Crystal record: MnVO4 (Pmn21)

The starting structure is that of MnO2 (Pnma), with half of the Mn replaced by V in one ordered arrangement.

We optimised the atoms and lattice with plane-wave PBE, keeping the symmetry. For comparison we relaxed it with the machine-learned potential MACE-MPA-0.

Computing times, on virtual CPUs of a shared Intel Xeon (Granite Rapids) server
Method | k-points | One run
PBE | 12×4×7 | 75 s on 8 CPUs
MACE-MPA-0 | n/a | under 1 s on 1 CPU
One run is the wall time to compute the 12-atom cell from scratch, at fixed geometry with those k-points, plus any analysis of its bands, orbitals and charges, which differs between methods.

The density of states is a broadened average over interpolated bands, and can be 20% or more from the value at the Fermi level itself. PBE often misses the gap of magnetic compounds like this one. The formation energy's elemental references include antiferromagnetic fcc Mn. Bulk MnVO4 was computed with parallel spins. At its relaxed geometry under PBE, the lower of two antiparallel starts ends about 30 meV per magnetic atom higher, and no other order was tried.

The crystal is orthorhombic (Pmn21). Its primitive cell in extended XYZ format, in Å:
12
Lattice="-2.865 0 0 0 9.3384 0 0 0 -4.7693" pbc="T T T"
O -1.433 9.109 -1.61
O 0 4.851 -3.093
O 0 0.23 -3.995
O -1.433 4.487 -0.708
O -1.433 7.245 -3.376
O 0 6.69 -1.411
O -1.433 2.648 -3.795
O 0 2.093 -0.991
V -1.433 1.073 -0.255
V 0 8.265 -2.639
Mn 0 3.629 -4.564
Mn -1.433 5.71 -2.179

At 0 K, MACE-MPA-0 finds it unstable, with imaginary vibration at the zone centre (down to 68i cm⁻¹).

Method | Formation energy (eV/atom) | Spin moment per atom (μB) | Volume per atom (Å³) | Density of states within 0.4 eV of E_F (states/eV per atom)
PBE | −1.984 | 0.67 | 10.63 | 0.33
MACE-MPA-0 | n/a | n/a | 11.34 | n/a

It has no band gap in PBE, and the states at the Fermi level are mainly V d.